Computed properties of LuInSi2O7 (C2)

This crystal was derived from Lu2Si2O7 (C2/m) by replacing 50% of the Lu by Y in an ordered pattern, then replacing Y by In.

Method
Structure relaxed by PBE in the program VASP. Also run on that structure: the hybrid HSE06@PBE (GPAW) and LAK (VASP). Relaxed separately: the machine-learned potential MACE-MPA-0.

Computing times, on virtual CPUs of a shared server
Method | k-points | One run
PBE (VASP) | 5×5×5 | not given
LAK (VASP) | 5×5×5 | not given
HSE06@PBE (GPAW) | 3×3×3 | 2.5 min on 4 CPUs
MACE-MPA-0 | n/a | under 1 s on 1 CPU
One run is the wall time to compute the 11-atom cell from scratch, at fixed geometry with those k-points, plus any analysis of its bands, orbitals and charges, which differs between methods.

Properties
Property | Method and value
Band gap (eV) | PBE gives 3.34, HSE06@PBE gives 5.14, LAK gives 4.06
Formation energy (eV/atom) | PBE gives −2.724, MACE-MPA-0 gives −2.926
Volume per atom (Å³) | PBE gives 12.69, MACE-MPA-0 gives 12.58
Bulk modulus (GPa) | MACE-MPA-0 gives 147
Harmonic-mean electron mass (m_e) | PBE gives 0.448
Harmonic-mean hole mass (m_e) | PBE gives 2.80

In PBE the gap is direct; the valence edge is mainly O p; the conduction edge is mainly In s and O s.

Stability
At 0 K, MACE-MPA-0 finds no imaginary vibration in a supercell of 22 atoms.

Structure
The crystal is monoclinic (C2). Its primitive cell in extended XYZ format, in Å:
11
Lattice="3.3843 -4.4239 0.0006 3.3843 4.4239 0.0006 -1.004 0 4.6599" pbc="T T T"
O 1.324 -1.37 1.033
O 4.441 -1.37 3.628
O 4.347 1.34 3.662
O 1.418 1.34 0.999
O 2.882 -4.266 2.331
O 1.894 -0.03 3.33
O 3.871 -0.03 1.332
Si 4.691 0.008 2.751
Si 1.074 0.008 1.91
In 3.384 1.67 0.001
Lu 3.384 -1.722 0.001

Lu has 6 O at 2.21 to 2.33 Å; In has 6 O at 2.18 to 2.23 Å; Si has 4 O at 1.64 to 1.65 Å.